Relaxed structures: Cd2HgO3

Films of Cd2HgO3 with (10-10) faces were cut to different thicknesses. Each has the bulk's composition, and bare surfaces. Indices refer to the conventional cell of the ordered crystal (R-3m). The in-plane lattice was held at the bulk's, and all atoms relaxed.

Cd2HgO3 (R-3m), relaxed in r2SCAN+D4:
{"group": "R-3m", "cell": {"a": 3.404, "c": 26.807}, "sites": [["Cd", "6c", 0, 0, 0.216], ["Hg", "3a", 0, 0, 0], ["O", "3b", 0, 0, 0.5], ["O", "6c", 0, 0, 0.0736]]}

The (10-10) surface of Cd2HgO3 (R-3m), 3.9 Å film, relaxed in r2SCAN:
24
Lattice="3.4198 0 0 0 26.8273 0 0 0 15.953" pbc="T T F"
Cd 1.71 23.498 5.501
O 1.71 18.56 5.822
O 0 22.211 5.929
Cd 1.71 20.471 6.644
Hg 1.71 16.846 6.73
O 1.71 4.128 6.919
Cd 0 3.011 7.589
O 1.71 15.057 7.713
O 1.71 24.273 7.744
O 1.71 1.491 7.822
Cd 1.71 12.869 7.808
Hg 1.71 26.357 7.832
O 0 7.451 8.13
Hg 0 9.412 8.121
Cd 0 22.901 8.145
O 0 11.497 8.209
O 0 20.713 8.24
Cd 1.71 5.931 8.364
O 0 4.814 9.034
Hg 0 18.923 9.223
Cd 0 15.299 9.309
O 1.71 13.558 10.024
O 0 17.21 10.131
Cd 0 12.272 10.452

The (10-10) surface of Cd2HgO3 (R-3m), 3.9 Å film, relaxed in PBEsol:
24
Lattice="3.4098 0 0 0 26.6913 0 0 0 15.953" pbc="T T F"
Cd 1.705 23.344 5.514
O 1.705 18.448 5.754
O 0 22.066 5.916
Cd 1.705 20.323 6.644
Hg 1.705 16.766 6.709
O 1.705 4.092 6.936
Cd 0 2.986 7.587
O 1.705 15.008 7.731
O 1.705 24.154 7.728
O 1.705 1.498 7.833
Cd 1.705 12.819 7.83
Hg 1.705 26.226 7.835
O 0 7.399 8.12
Hg 0 9.362 8.118
Cd 0 22.77 8.123
O 0 11.435 8.225
O 0 20.58 8.222
Cd 1.705 5.911 8.366
O 0 4.805 9.017
Hg 0 18.822 9.244
Cd 0 15.265 9.309
O 1.705 13.522 10.037
O 0 17.141 10.199
Cd 0 12.245 10.439

The (10-10) surface of Cd2HgO3 (R-3m), 3.9 Å film, relaxed in r2SCAN+D4:
24
Lattice="3.4043 0 0 0 26.8058 0 0 0 15.953" pbc="T T F"
Cd 1.702 23.49 5.512
O 1.702 18.552 5.825
O 0 22.19 5.943
Cd 1.702 20.462 6.645
Hg 1.702 16.837 6.727
O 1.702 4.13 6.913
Cd 0 3.009 7.588
O 1.702 15.046 7.703
O 1.702 1.491 7.825
Cd 1.702 12.864 7.792
O 1.702 24.254 7.757
Hg 1.702 26.336 7.838
O 0 7.444 8.128
Hg 0 9.405 8.115
O 0 11.487 8.196
Cd 0 22.877 8.161
O 0 20.695 8.25
Cd 1.702 5.926 8.365
O 0 4.805 9.04
Hg 0 18.904 9.226
Cd 0 15.279 9.308
O 1.702 13.551 10.01
O 0 17.189 10.128
Cd 0 12.251 10.441

The (10-10) surface of Cd2HgO3 (R-3m), 4.9 Å film, relaxed in r2SCAN:
30
Lattice="3.4198 0 0 0 26.8273 0 0 0 16.9373" pbc="T T F"
O 0 23.826 5.266
Cd 1.71 24.851 5.289
O 1.71 18.982 6.002
Hg 1.71 17.072 6.061
Cd 1.71 12.715 6.308
O 1.71 15.008 6.304
O 0 11.413 6.822
Hg 0 9.403 7.308
Cd 0 23.413 7.574
O 1.71 25.049 7.611
Cd 0 14.886 7.797
Cd 1.71 20.126 7.813
O 0 7.561 7.894
O 1.71 22.203 7.988
Hg 1.71 0 8.469
O 1.71 13.414 8.469
O 1.71 4.624 8.95
O 0 19.266 9.043
Cd 1.71 6.701 9.124
Cd 0 11.941 9.14
O 1.71 1.779 9.326
Cd 0 3.414 9.364
Hg 0 17.424 9.629
O 0 15.414 10.116
O 1.71 11.819 10.634
Cd 1.71 14.112 10.629
O 1.71 7.845 10.935
Hg 1.71 9.755 10.876
Cd 1.71 1.977 11.649
O 0 3.001 11.671

The (10-10) surface of Cd2HgO3 (R-3m), 4.9 Å film, relaxed in PBEsol:
30
Lattice="3.4098 0 0 0 26.6913 0 0 0 16.9373" pbc="T T F"
O 0 23.694 5.254
Cd 1.705 24.713 5.297
O 1.705 18.924 5.967
Hg 1.705 17.014 6.059
Cd 1.705 12.649 6.319
O 1.705 14.974 6.335
O 0 11.34 6.825
Hg 0 9.346 7.327
Cd 0 23.291 7.569
O 1.705 24.917 7.611
Cd 0 14.819 7.809
Cd 1.705 20.023 7.802
O 0 7.503 7.91
O 1.705 22.097 7.989
Hg 1.705 0 8.469
O 1.705 13.346 8.469
O 1.705 4.594 8.948
O 0 19.188 9.027
Cd 1.705 6.668 9.135
Cd 0 11.872 9.128
O 1.705 1.774 9.326
Cd 0 3.4 9.368
Hg 0 17.345 9.61
O 0 15.351 10.112
O 1.705 11.717 10.603
Cd 1.705 14.043 10.618
Hg 1.705 9.678 10.878
O 1.705 7.767 10.97
Cd 1.705 1.978 11.64
O 0 2.997 11.683

The (10-10) surface of Cd2HgO3 (R-3m), 4.9 Å film, relaxed in r2SCAN+D4:
30
Lattice="3.4043 0 0 0 26.8058 0 0 0 16.9373" pbc="T T F"
O 0 23.765 5.292
Cd 1.702 24.807 5.307
O 1.702 18.984 6.012
Hg 1.702 17.074 6.074
Cd 1.702 12.727 6.298
O 1.702 15.012 6.315
O 0 11.417 6.805
Hg 0 9.41 7.294
Cd 0 23.385 7.604
O 1.702 25.024 7.621
Cd 0 14.882 7.814
Cd 1.702 20.108 7.832
O 0 7.569 7.881
O 1.702 22.179 8.041
Hg 1.702 0 8.469
O 1.702 13.403 8.469
O 1.702 4.627 8.897
Cd 1.702 6.698 9.105
Cd 0 11.924 9.123
O 0 19.237 9.057
O 1.702 1.782 9.317
Cd 0 3.42 9.333
Hg 0 17.396 9.644
O 0 15.389 10.132
O 1.702 11.793 10.622
Cd 1.702 14.079 10.639
O 1.702 7.822 10.925
Hg 1.702 9.732 10.863
Cd 1.702 1.999 11.63
O 0 3.041 11.646

The (10-10) surface of Cd2HgO3 (R-3m), 5.9 Å film, relaxed in r2SCAN:
36
Lattice="3.4198 0 0 0 26.8273 0 0 0 17.9216" pbc="T T F"
O 1.71 4.913 4.426
Cd 0 3.673 4.852
O 1.71 25.13 5.518
Hg 1.71 0.28 5.555
O 1.71 2.263 5.573
Cd 1.71 6.175 6.065
Cd 0 24.27 6.563
O 0 7.434 6.904
O 0 4.672 7.208
Hg 0 9.353 7.36
O 0 22.391 7.554
Cd 1.71 3.149 7.714
O 0 11.252 7.908
Cd 1.71 21.265 8.154
O 0 25.199 8.609
Hg 0 0.318 8.8
O 0 2.283 8.814
Cd 0 6.007 8.844
Cd 1.71 11.878 9.078
O 1.71 15.602 9.107
Hg 1.71 17.567 9.121
O 1.71 19.513 9.313
Cd 0 23.447 9.768
O 1.71 6.633 10.014
Cd 0 14.736 10.208
O 1.71 22.321 10.368
Hg 1.71 8.532 10.562
O 1.71 13.213 10.714
O 1.71 10.451 11.017
Cd 1.71 20.442 11.359
Cd 0 11.71 11.857
O 0 15.622 12.349
Hg 0 17.605 12.367
O 0 19.582 12.404
Cd 1.71 14.212 13.069
O 0 12.972 13.496

The (10-10) surface of Cd2HgO3 (R-3m), 5.9 Å film, relaxed in PBEsol:
36
Lattice="3.4098 0 0 0 26.6913 0 0 0 17.9216" pbc="T T F"
O 1.705 4.837 4.511
Cd 0 3.612 4.966
O 1.705 24.963 5.486
Hg 1.705 0.242 5.605
O 1.705 2.22 5.675
Cd 1.705 6.104 6.147
Cd 0 24.122 6.541
O 0 7.368 6.947
O 0 4.62 7.299
Hg 0 9.297 7.351
O 0 22.258 7.542
Cd 1.705 3.11 7.817
O 0 11.21 7.83
Cd 1.705 21.156 8.169
O 0 25.055 8.572
Hg 0 0.298 8.821
O 0 2.255 8.918
Cd 0 5.989 8.905
Cd 1.705 11.805 9.017
O 1.705 15.539 9.004
Hg 1.705 17.496 9.101
O 1.705 19.43 9.349
Cd 0 23.33 9.753
O 1.705 6.584 10.091
Cd 0 14.684 10.104
O 1.705 22.227 10.379
Hg 1.705 8.497 10.571
O 1.705 13.174 10.622
O 1.705 10.426 10.975
Cd 1.705 20.364 11.381
Cd 0 11.69 11.775
O 0 15.574 12.247
Hg 0 17.552 12.317
O 0 19.523 12.436
Cd 1.705 14.182 12.955
O 0 12.957 13.411

The (10-10) surface of Cd2HgO3 (R-3m), 5.9 Å film, relaxed in r2SCAN+D4:
36
Lattice="3.4043 0 0 0 26.8058 0 0 0 17.9216" pbc="T T F"
O 1.702 4.91 4.431
Cd 0 3.665 4.863
O 1.702 25.108 5.511
Hg 1.702 0.277 5.565
O 1.702 2.259 5.59
Cd 1.702 6.169 6.071
Cd 0 24.243 6.558
O 0 7.426 6.92
O 0 4.666 7.211
Hg 0 9.346 7.366
O 0 22.37 7.555
Cd 1.702 3.149 7.725
O 0 11.248 7.898
Cd 1.702 21.239 8.161
O 0 25.182 8.597
Hg 0 0.321 8.799
O 0 2.284 8.832
Cd 0 5.996 8.849
Cd 1.702 11.875 9.072
O 1.702 15.586 9.089
Hg 1.702 17.55 9.122
O 1.702 19.494 9.325
Cd 0 23.437 9.761
O 1.702 6.623 10.024
Cd 0 14.722 10.196
O 1.702 22.306 10.367
Hg 1.702 8.524 10.555
O 1.702 13.204 10.711
O 1.702 10.445 11.002
Cd 1.702 20.433 11.364
Cd 0 11.701 11.85
O 0 15.611 12.332
Hg 0 17.593 12.357
O 0 19.568 12.411
Cd 1.702 14.205 13.059
O 0 12.961 13.49
